Relaxed structures: HfZrSn

In HfZrSn, one Sn atom in 8 was replaced by Ga, Ge or Pb. All runs used one cell of 24 atoms, in which the atoms and the lattice relaxed.

Ga substituting for Sn in HfZrSn (P4/nmm), 1 in 8, relaxed in r2SCAN (VASP):
{"group": "I4mm", "cell": {"a": 8.271, "c": 15.738}, "sites": [["Ga", "2a", 0, 0, 0.3659], ["Hf", "8d", 0, 0.2488, 0.4983], ["Hf", "8d", 0, 0.2497, 0.9993], ["Sn", "2a", 0, 0, 0.8591], ["Sn", "4b", 0, 0.5, 0.3605], ["Sn", "8c", 0.2495, 0.2495, 0.1386], ["Zr", "2a", 0, 0, 0.1814], ["Zr", "2a", 0, 0, 0.6724], ["Zr", "4b", 0, 0.5, 0.1733], ["Zr", "8c", 0.2413, 0.2413, 0.3272]]}

Ga substituting for Sn in HfZrSn (P4/nmm), 1 in 8, relaxed in PBEsol (VASP):
{"group": "I4mm", "cell": {"a": 8.142, "c": 15.735}, "sites": [["Ga", "2a", 0, 0, 0.3655], ["Hf", "8d", 0, 0.2485, 0.4982], ["Hf", "8d", 0, 0.25, 0.9994], ["Sn", "2a", 0, 0, 0.8596], ["Sn", "4b", 0, 0.5, 0.3607], ["Sn", "8c", 0.2495, 0.2495, 0.1384], ["Zr", "2a", 0, 0, 0.1836], ["Zr", "2a", 0, 0, 0.6749], ["Zr", "4b", 0, 0.5, 0.1758], ["Zr", "8c", 0.2422, 0.2422, 0.3249]]}

Ge substituting for Sn in HfZrSn (P4/nmm), 1 in 8, relaxed in r2SCAN (VASP):
{"group": "I4mm", "cell": {"a": 8.247, "c": 15.767}, "sites": [["Ge", "2a", 0, 0, 0.3675], ["Hf", "8d", 0, 0.2482, 0.4982], ["Hf", "8d", 0, 0.2498, 0.999], ["Sn", "2a", 0, 0, 0.8597], ["Sn", "4b", 0, 0.5, 0.3611], ["Sn", "8c", 0.2492, 0.2492, 0.1379], ["Zr", "2a", 0, 0, 0.184], ["Zr", "2a", 0, 0, 0.6736], ["Zr", "4b", 0, 0.5, 0.1745], ["Zr", "8c", 0.2411, 0.2411, 0.3259]]}

Ge substituting for Sn in HfZrSn (P4/nmm), 1 in 8, relaxed in PBEsol (VASP):
{"group": "I4mm", "cell": {"a": 8.128, "c": 15.747}, "sites": [["Ge", "2a", 0, 0, 0.3669], ["Hf", "8d", 0, 0.2481, 0.4981], ["Hf", "8d", 0, 0.2499, 0.9992], ["Sn", "2a", 0, 0, 0.8599], ["Sn", "4b", 0, 0.5, 0.3613], ["Sn", "8c", 0.2493, 0.2493, 0.1378], ["Zr", "2a", 0, 0, 0.1855], ["Zr", "2a", 0, 0, 0.6756], ["Zr", "4b", 0, 0.5, 0.1764], ["Zr", "8c", 0.2414, 0.2414, 0.3241]]}

Pb substituting for Sn in HfZrSn (P4/nmm), 1 in 8, relaxed in r2SCAN (VASP):
{"group": "I4mm", "cell": {"a": 8.31, "c": 15.842}, "sites": [["Hf", "8d", 0, 0.2501, 0], ["Hf", "8d", 0, 0.2507, 0.501], ["Pb", "2a", 0, 0, 0.3599], ["Sn", "2a", 0, 0, 0.8623], ["Sn", "4b", 0, 0.5, 0.3621], ["Sn", "8c", 0.2499, 0.2499, 0.1383], ["Zr", "2a", 0, 0, 0.1716], ["Zr", "2a", 0, 0, 0.6744], ["Zr", "4b", 0, 0.5, 0.1745], ["Zr", "8c", 0.2475, 0.2475, 0.8253]]}

Pb substituting for Sn in HfZrSn (P4/nmm), 1 in 8, relaxed in PBEsol (VASP):
{"group": "I4mm", "cell": {"a": 8.183, "c": 15.833}, "sites": [["Hf", "8d", 0, 0.2503, 0.0001], ["Hf", "8d", 0, 0.2505, 0.5008], ["Pb", "2a", 0, 0, 0.36], ["Sn", "2a", 0, 0, 0.8627], ["Sn", "4b", 0, 0.5, 0.3622], ["Sn", "8c", 0.2499, 0.2499, 0.6381], ["Zr", "2a", 0, 0, 0.1738], ["Zr", "2a", 0, 0, 0.6769], ["Zr", "4b", 0, 0.5, 0.1767], ["Zr", "8c", 0.2475, 0.2475, 0.8231]]}
